Computed properties of NaAgSe (P63/mmc)

This crystal was modelled from KAgSe (P63/mmc) by replacing K by Na.

How was it computed?
We optimised the atoms and lattice with plane-wave HSE06 in VASP, keeping the symmetry. We then ran r2SCAN+D3(BJ) (GPAW) on the result. For comparison we relaxed it with r2SCAN (VASP) and the machine-learned potential PET-MAD-S 1.6.

Computing times, on virtual CPUs of a shared Intel Xeon server
Method | k-points | One run
HSE06 (VASP) | 4×4×2 | not given
r2SCAN (VASP) | 7×7×3 | not given
r2SCAN+D3(BJ) (GPAW) | 7×7×3 | 3 min on 2 CPUs
N12-SX (VASP) | 4×4×2 | not given
PET-MAD-S 1.6 | n/a | under 1 s on 1 CPU
One run is the wall time to compute the 6-atom cell from scratch, at fixed geometry with those k-points, plus any analysis of its bands, orbitals and charges, which differs between methods. Semilocal runs correct the energies, forces and stresses of HSE06 (VASP) for a coarse k-mesh, and a single run's time leaves them out.

The HSE06 k-mesh is coarse, which can put its gap about 0.05 eV off.

What does the calculation predict?
Property | Method and value
Band gap (eV) | HSE06 gives 0.66, r2SCAN gives 0.23, r2SCAN+D3(BJ) gives 0.17
Formation energy (eV/atom) | HSE06 gives −0.703, r2SCAN gives −0.707, PET-MAD-S 1.6 gives −0.712
Volume per atom (Å³) | HSE06 gives 22.88, r2SCAN gives 22.15, PET-MAD-S 1.6 gives 22.48
Bulk modulus (GPa) | PET-MAD-S 1.6 gives 34
Shear modulus (GPa) | PET-MAD-S 1.6 gives 13
Debye temperature from elasticity (K) | PET-MAD-S 1.6 gives 186
Highest TO phonon at Γ (cm⁻¹) | PET-MAD-S 1.6 gives 181

In HSE06 the valence edge is mainly Se p and Ag d; the conduction edge is mainly Ag s and Se s.

What is known of its stability?
At 0 K, PBEsol in the program Quantum ESPRESSO finds a vibration that is very soft or unstable.

Where are the atoms?
{"space_group": "P63/mmc (No. 194)", "abc_angstrom": [4.505, 4.505, 7.812], "angles": [90, 90, 120], "sites": [["Na", "2a", 0, 0, 0], ["Se", "2d", 0.6667, 0.3333, 0.25], ["Ag", "2c", 0.3333, 0.6667, 0.25]]}